Computed properties of ZrGa2Al (I-4m2)

The starting structure is a calculated one from the Alexandria database (agm003624524).

Our DFT code relaxed the cell in r2SCAN, with our DFT code's soft PAW datasets, plane waves to 500 eV, Gaussian smearing of 0.1 eV. A copy was also relaxed with the hybrid HSE06 (our DFT code).

Computing times, on virtual CPUs of a shared Intel Xeon server
Method | k-points | One run
r2SCAN (our DFT code) | 10×10×10 | 63 s on 1 CPU
SCAN+rVV10 (VASP) | 10×10×10 | not given
SCAN (GPAW) | 10×10×10 | not given
HSE06 (our DFT code) | 8×8×8 | 2.3 min on 2 CPUs
HSE03+SOC (our DFT code) | 8×8×8 | 3.4 min on 12 CPUs
One run is the wall time to compute the 4-atom cell from scratch, at fixed geometry with those k-points, plus any analysis of its bands, orbitals and charges, which differs between methods.

The plasma energy is the unscreened one, from the bands' slopes on the Fermi surface, which was sampled on a fine grid of its own, and not on the k-mesh. It is not the plasmon's energy, which is shifted by transitions between bands. Among metals that have been measured, Drude fits to optical data mostly come within 10% of such values for simple and noble metals. They are up to about 40% lower for transition metals and their compounds, and lower still for strongly correlated ones. The mean over directions is a root mean square. The resistivity is only the part that phonons cause in a perfect, ordered crystal, by the Boltzmann equation with harmonic phonons and no thermal expansion. In tests, half of 74 compounds measured 1.1 to 2 times r2SCAN's value, or 1.2 to 2.1 times PBEsol's, in part from their defects. A quarter measured more, carbides often several times as much, and a few about a third less than was computed. The mean over directions is the inverse of the mean conductivity, and is near a polycrystal's value. HSE06 tends to make a metal's bands too wide and its moments too large, so a GGA is often nearer to measurement.

data_ZrGa2Al
_symmetry_space_group_name_H-M 'I-4m2'
_symmetry_Int_Tables_number 119
_cell_length_a 3.887
_cell_length_b 3.887
_cell_length_c 9.14
_cell_angle_alpha 90
_cell_angle_beta 90
_cell_angle_gamma 90
loop_
_atom_site_label
_atom_site_fract_x
_atom_site_fract_y
_atom_site_fract_z
Al1 0.5 0 0.25
Ga1 0 0 0.5
Ga2 0 0.5 0.25
Zr1 0 0 0

Formation energy (eV/atom): r2SCAN gives −0.535, HSE06 gives −0.559
Volume per atom (Å³): r2SCAN gives 17.26, HSE06 gives 17.31
Resistivity from phonons at 300 K (mean over directions), in μΩ cm: r2SCAN gives 12.9
Drude plasma energy (mean over directions), in eV: r2SCAN gives 5.06

It has no band gap in r2SCAN, and the states at the Fermi level are mainly Zr d and Ga p. It has none in HSE06 or HSE03+SOC either.

At 0 K, r2SCAN finds no imaginary vibration in a supercell of 256 atoms.